Relaxed structures: Si2CGe

Films of Si2CGe with (11-20) faces were cut to different thicknesses. Each has the bulk's composition, and bare surfaces. Indices refer to the conventional cell of the ordered crystal (R3m). The in-plane lattice was held at the bulk's, and all atoms relaxed.

Si2CGe (R3m), relaxed in PBE (VASP):
{"group": "R3m", "cell": {"a": 3.447, "c": 17.904}, "sites": [["C", "3a", 0, 0, 0.5008], ["Ge", "3a", 0, 0, 0.004], ["Si", "3a", 0, 0, 0.1375], ["Si", "3a", 0, 0, 0.6077]]}

The (11-20) surface of Si2CGe (R3m), 3.4 Å film, relaxed in PBE (VASP):
8
Lattice="6.2923 -0.0449 0 -1.848 5.6774 0 0 0 14.707" pbc="T T F"
Ge -0.747 2.705 5.882
C 1.498 5.55 7.002
Si 4.993 0.664 7.191
Si 1.109 3.777 7.157
Si 4.069 3.503 7.516
Si 2.033 0.938 7.55
C 2.422 2.711 7.705
Ge -1.671 5.544 8.825

The (11-20) surface of Si2CGe (R3m), 5.1 Å film, relaxed in PBE (VASP):
12
Lattice="6.2923 -0.0449 0 -1.848 5.6774 0 0 0 16.414" pbc="T T F"
Ge -0.957 3.099 5.82
Si 4.937 0.778 6.624
C 1.527 5.562 6.78
Si 1.152 3.735 7
Si 2.411 0.671 8.207
C 2.31 2.645 8.207
Si 4.194 2.993 8.207
Ge -1.671 5.432 8.207
Si 1.152 3.735 9.414
C 1.527 5.562 9.634
Si 4.937 0.778 9.79
Ge -0.957 3.099 10.594

The (11-20) surface of Si2CGe (R3m), 6.8 Å film, relaxed in PBE (VASP):
16
Lattice="6.2923 -0.0449 0 -1.848 5.6774 0 0 0 18.1209" pbc="T T F"
Ge -0.964 3.055 5.662
Si 4.902 0.825 6.68
C 1.492 5.56 6.91
Si 1.153 3.75 6.997
Si 4.18 3.162 7.918
C 2.3 2.745 8.156
Ge -1.734 5.563 8.229
Si 2.379 0.731 8.261
Ge -0.81 2.724 9.892
Si 1.455 3.569 9.86
C 1.376 5.583 9.965
Si 5.104 0.323 10.203
Si 2.077 0.912 11.124
C 2.416 2.722 11.211
Si 3.978 3.664 11.441
Ge -0.04 0.216 12.459
